Hexagonal Ti3Co3SiGe2 from first principles

This crystal was derived from TiCoSi (P-62m) by replacing 66.7% of the Si by Ge in an ordered pattern.

Structure relaxed by PBE in a DFT program. Relaxed separately: the machine-learned potential MACE-MPA-0.

Computing times, on virtual CPUs of a shared Intel Xeon (Granite Rapids) server
Method | k-points | One run
PBE | 6×6×9 | 2.5 min on 2 CPUs
MACE-MPA-0 | n/a | under 1 s on 1 CPU
One run is the wall time to compute the 9-atom cell from scratch, at fixed geometry with those k-points, plus any analysis of its bands, orbitals and charges, which differs between methods.

The density of states is a broadened average over interpolated bands, and can be 20% or more from the value at the Fermi level itself. The spins were started parallel, and another order may lie lower.

Hexagonal, P-6 (No. 174), with a = 6.112 Å, c = 3.761 Å
Ge 1e (2/3, 1/3, 0), 1b (0, 0, 1/2)
Si 1c (1/3, 2/3, 0)
Ti 3k (0.0067, 0.4400, 1/2)
Co 3j (0.2406, 0.2506, 0)

Property | PBE | MACE-MPA-0
Formation energy (eV/atom) | −0.657 | −0.664
Spin moment per atom (μB) | 0.06 | n/a
Volume per atom (Å³) | 13.52 | 13.54
Bulk modulus (GPa) | n/a | 181
Density of states within 0.4 eV of E_F (states/eV per atom) | 0.77 | n/a

It has no band gap in PBE, and the states at the Fermi level are mainly Co d and Ti d.

At 0 K, MACE-MPA-0 finds it unstable, with imaginary vibration in a supercell of 72 atoms (down to 55i cm⁻¹). Its PBE energy of mixing from TiCoSi and TiCoGe in the P-62m structure is +3 meV/atom.